Crystal record: SnPbCd2Zn4Te8 (Pm)

SnPbCd2Zn4Te8 was built from PbCdZn2Te4 (Pm; itself made from CdZnTe2 by substitution) by replacing 50% of the Pb by Sn in an ordered pattern.

VASP relaxed the cell in r2SCAN, with PBE PAW potentials (Zn, Cd, Sn_d, Te, Pb_d), a 450 eV cutoff, Gaussian smearing of 0.02 eV. That geometry also served for the hybrid HSE06 (VASP). A copy was also relaxed with PBE (GPAW).

Computing times, on virtual CPUs of a shared server
Method | k-points | One run
r2SCAN (VASP) | 3×6×2 | not given
r2SCAN (GPAW) | 3×6×2 | 21 min on 8 CPUs
PBE (GPAW) | 3×6×2 | 4.9 min on 8 CPUs
GLLB-SC (GPAW) | 3×6×2 | 2 min on 8 CPUs
HSE06 (VASP) | 2×3×1 | not given
One run is the wall time to compute the 16-atom cell from scratch, at fixed geometry with those k-points, plus any analysis of its bands, orbitals and charges, which differs between methods.

The HSE06 k-mesh misses a band edge, which was reached by a step of 0.39 eV along the r2SCAN bands. Spin-orbit coupling is left out of the properties listed below, though the crystal holds Pb and Te.

The crystal is monoclinic (Pm). Its primitive cell in POSCAR format:
SnPbCd2Zn4Te8
1.0
-1.2405 0 -8.7703
0 -4.445 0
-13.4393 0 -0.078
Zn Cd Te Sn Pb
4 2 8 1 1
Direct
0.9481 0 0.4959
0.5244 0 0.0269
0.2714 0.5 0.2703
0.7031 0.5 0.7572
0.4938 0 0.4945
0.7934 0.5 0.2384
0.2756 0 0.163
0.1892 0 0.5946
0.704 0 0.6395
0.7877 0 0.1084
0.497 0.5 0.9195
0.5108 0.5 0.3679
0.993 0.5 0.3852
0.9604 0.5 0.8452
0.0727 0 0.9672
0.2754 0.5 0.7264

At 0 K, the machine-learned potential MACE-MPA-0 finds almost no stiffness against one strain.

Method | Band gap (eV) | Formation energy (eV/atom) | Volume per atom (Å³) | Harmonic-mean electron mass (m_e)
r2SCAN | 1.10 | −0.436 | 32.72 | 0.312
HSE06 | 1.41 | n/a | n/a | n/a
PBE | 0.89 | −0.356 | 33.58 | 0.298

In r2SCAN the gap is indirect; the valence edge is mainly Te p. Local-orbital PBE in the program CP2K has no result, as its relaxation didn't settle in 14 steps.